Relaxed structures: HfTi7Si8

A uniaxial stress strained HfTi7Si8 along [010]. Positive strain is tensile. Indices refer to the conventional cell of the ordered crystal (Pmmm). The atoms and the rest of the lattice relaxed, so that the only stress is the imposed one.

HfTi7Si8 (Pmmm), -1.6% uniaxial strain along [010], relaxed in PBEsol (VASP):
{"group": "Pmmm", "cell": {"a": 3.664, "b": 7.492, "c": 8.414}, "sites": [["Hf", "1f", 0.5, 0.5, 0], ["Si", "2m", 0, 0.2409, 0], ["Si", "2n", 0, 0.2494, 0.5], ["Si", "4v", 0.5, 0.2475, 0.255], ["Ti", "1b", 0.5, 0, 0], ["Ti", "1d", 0.5, 0, 0.5], ["Ti", "1h", 0.5, 0.5, 0.5], ["Ti", "2q", 0, 0, 0.2543], ["Ti", "2r", 0, 0.5, 0.258]]}

HfTi7Si8 (Pmmm), -0.8% uniaxial strain along [010], relaxed in PBEsol (VASP):
{"group": "Pmmm", "cell": {"a": 3.653, "b": 7.553, "c": 8.384}, "sites": [["Hf", "1f", 0.5, 0.5, 0], ["Si", "2m", 0, 0.2411, 0], ["Si", "2n", 0, 0.2493, 0.5], ["Si", "4v", 0.5, 0.2474, 0.2548], ["Ti", "1b", 0.5, 0, 0], ["Ti", "1d", 0.5, 0, 0.5], ["Ti", "1h", 0.5, 0.5, 0.5], ["Ti", "2q", 0, 0, 0.2543], ["Ti", "2r", 0, 0.5, 0.2583]]}

HfTi7Si8 (Pmmm), +0.8% uniaxial strain along [010], relaxed in PBEsol (VASP):
{"group": "Pmmm", "cell": {"a": 3.631, "b": 7.675, "c": 8.328}, "sites": [["Hf", "1f", 0.5, 0.5, 0], ["Si", "2m", 0, 0.2415, 0], ["Si", "2n", 0, 0.2491, 0.5], ["Si", "4v", 0.5, 0.2474, 0.2544], ["Ti", "1b", 0.5, 0, 0], ["Ti", "1d", 0.5, 0, 0.5], ["Ti", "1h", 0.5, 0.5, 0.5], ["Ti", "2q", 0, 0, 0.2542], ["Ti", "2r", 0, 0.5, 0.2588]]}

HfTi7Si8 (Pmmm), +1.6% uniaxial strain along [010], relaxed in PBEsol (VASP):
{"group": "Pmmm", "cell": {"a": 3.621, "b": 7.736, "c": 8.302}, "sites": [["Hf", "1f", 0.5, 0.5, 0], ["Si", "2m", 0, 0.2416, 0], ["Si", "2n", 0, 0.2491, 0.5], ["Si", "4v", 0.5, 0.2474, 0.2542], ["Ti", "1b", 0.5, 0, 0], ["Ti", "1d", 0.5, 0, 0.5], ["Ti", "1h", 0.5, 0.5, 0.5], ["Ti", "2q", 0, 0, 0.2541], ["Ti", "2r", 0, 0.5, 0.259]]}

HfTi7Si8 (Pmmm), +1.6% uniaxial strain along [010], other dimensions held, relaxed in PBEsol (VASP):
{"group": "Pmmm", "cell": {"a": 3.642, "b": 7.736, "c": 8.354}, "sites": [["Hf", "1f", 0.5, 0.5, 0], ["Si", "2m", 0, 0.2416, 0], ["Si", "2n", 0, 0.2491, 0.5], ["Si", "4v", 0.5, 0.2474, 0.2544], ["Ti", "1b", 0.5, 0, 0], ["Ti", "1d", 0.5, 0, 0.5], ["Ti", "1h", 0.5, 0.5, 0.5], ["Ti", "2q", 0, 0, 0.2542], ["Ti", "2r", 0, 0.5, 0.259]]}
